Cubic Y4P3S from first principles

This crystal was derived from YS (Fm-3m) by replacing 75% of the S by P in an ordered pattern.

Method
PBE: plane-wave DFT (VASP), gave the structure
SevenNet-0: machine-learned potential, relaxed for itself
LDA: plane-wave DFT (GPAW), relaxed for itself

Computing times, on virtual CPUs of a shared server
Method | k-points | One run
PBE (VASP) | 7×7×7 | not given
LDA (GPAW) | 7×7×7 | 2 min on 2 CPUs
SevenNet-0 | n/a | under 1 s on 1 CPU
One run is the wall time to compute the 8-atom cell from scratch, at fixed geometry with those k-points, plus any analysis of its bands, orbitals and charges, which differs between methods.

The density of states is a broadened average over interpolated bands, and can be 20% or more from the value at the Fermi level itself. The formation energy's elemental references include orthorhombic P and the S8 molecule.

Structure
data_Y4P3S
_symmetry_space_group_name_H-M 'Pm-3m'
_symmetry_Int_Tables_number 221
_cell_length_a 5.631
_cell_length_b 5.631
_cell_length_c 5.631
_cell_angle_alpha 90
_cell_angle_beta 90
_cell_angle_gamma 90
loop_
_atom_site_label
_atom_site_fract_x
_atom_site_fract_y
_atom_site_fract_z
P1 0 0 0.5
S1 0.5 0.5 0.5
Y1 0 0.5 0.5
Y2 0 0 0

Properties
Property | Method and value
Formation energy (eV/atom) | PBE gives −1.811, SevenNet-0 gives −1.787, LDA gives −1.930
Volume per atom (Å³) | PBE gives 22.32, SevenNet-0 gives 22.47, LDA gives 21.02
Bulk modulus (GPa) | PBE gives 89, SevenNet-0 gives 92
Density of states within 0.4 eV of E_F (states/eV per atom) | PBE gives 0.20, LDA gives 0.20
Shear modulus (GPa) | PBE gives 61, SevenNet-0 gives 45

It has no band gap in PBE, and the states at the Fermi level are mainly Y d.

Stability
At 0 K, PBE finds no imaginary vibration at the zone centre. Its PBE energy of mixing from YS and YP in the Fm-3m structure is −61 meV/atom.